Relaxed structures: ZrTaC2

A uniaxial stress strained ZrTaC2 along [0001]. Positive strain is tensile. Indices refer to the conventional cell of the ordered crystal (R-3m). On the cubic axes of the simpler crystal in which Ta and Zr aren't told apart, [0001] is of the type <111>. The atoms and the rest of the lattice relaxed, so that the only stress is the imposed one.

ZrTaC2 (R-3m), -1.2% uniaxial strain along [0001], relaxed in PBEsol (Quantum ESPRESSO):
{"group": "R-3m", "cell": {"a": 3.217, "c": 15.614}, "sites": [["C", "6c", 0, 0, 0.2545], ["Ta", "3a", 0, 0, 0], ["Zr", "3b", 0, 0, 0.5]]}

ZrTaC2 (R-3m), +1.2% uniaxial strain along [0001], relaxed in PBEsol (Quantum ESPRESSO):
{"group": "R-3m", "cell": {"a": 3.198, "c": 15.993}, "sites": [["C", "6c", 0, 0, 0.2546], ["Ta", "3a", 0, 0, 0], ["Zr", "3b", 0, 0, 0.5]]}

ZrTaC2 (R-3m), +2.4% uniaxial strain along [0001], relaxed in PBEsol (Quantum ESPRESSO):
{"group": "R-3m", "cell": {"a": 3.19, "c": 16.183}, "sites": [["C", "6c", 0, 0, 0.2547], ["Ta", "3a", 0, 0, 0], ["Zr", "3b", 0, 0, 0.5]]}

ZrTaC2 (R-3m), +2.4% uniaxial strain along [0001], other dimensions held, relaxed in PBEsol (Quantum ESPRESSO):
{"group": "R-3m", "cell": {"a": 3.208, "c": 16.183}, "sites": [["C", "6c", 0, 0, 0.2547], ["Ta", "3a", 0, 0, 0], ["Zr", "3b", 0, 0, 0.5]]}
